Crystal record: Cd4MgSeTe4 (I-4m2)

Cd4MgSeTe4 was derived from Cd4ZnSeTe4 (I-4m2; itself made from CdTe by substitution) by replacing Zn by Mg.

Method
The geometry is from HSE06 (420 eV cutoff) under symmetry constraints. Values from r2SCAN, r2SCAN+rVV10+SOC and the machine-learned potential PET-OMAD-S follow a separate relaxation.

Computing times, on virtual CPUs of a shared AMD EPYC server
Method | k-points | One run
HSE06 | 4×4×4 | 77 s on 4 CPUs
r2SCAN | 6×6×6 | 2.1 min on 1 CPU
r2SCAN+rVV10+SOC | 6×6×6 | 1.7 min on 4 CPUs
PET-OMAD-S | n/a | under 1 s on 1 CPU
One run is the wall time to compute the 10-atom cell from scratch, at fixed geometry with those k-points, plus any analysis of its bands, orbitals and charges, which differs between methods. Semilocal runs correct the energies, forces and stresses of HSE06 for a coarse k-mesh, and a single run's time leaves them out.

The HSE06 k-mesh is coarse, which can put its gap about 0.05 eV off.

Structure
Tetragonal, I-4m2 (No. 119), with a = 4.573 Å, c = 32.203 Å
Mg 2a (0, 0, 0)
Se 2d (1/2, 0, 1/4)
Cd 4e (0, 0, 0.3980), 4e (0, 0, 0.2053)
Te 4f (1/2, 0, 0.0499), 4f (0, 1/2, 0.1537)

Mg has 4 Te at 2.79 Å.

Stability
At 0 K, HSE06 finds no imaginary vibration at the zone centre.

Properties
Property | Method and value
Band gap (eV) | HSE06 gives 1.71, r2SCAN gives 1.37, r2SCAN+rVV10+SOC gives 1.14
Formation energy (eV/atom) | HSE06 gives −0.714, r2SCAN gives −0.697, r2SCAN+rVV10+SOC gives −0.642, PET-OMAD-S gives −0.497
Volume per atom (Å³) | HSE06 gives 33.68, r2SCAN gives 33.60, r2SCAN+rVV10+SOC gives 33.03, PET-OMAD-S gives 32.77
Bulk modulus (GPa) | PET-OMAD-S gives 40
Harmonic-mean electron mass (m_e) | r2SCAN gives 0.121
Harmonic-mean hole mass (m_e) | r2SCAN gives 0.29
Shear modulus (GPa) | PET-OMAD-S gives 13
Debye temperature from elasticity (K) | PET-OMAD-S gives 160

In HSE06 the gap is direct.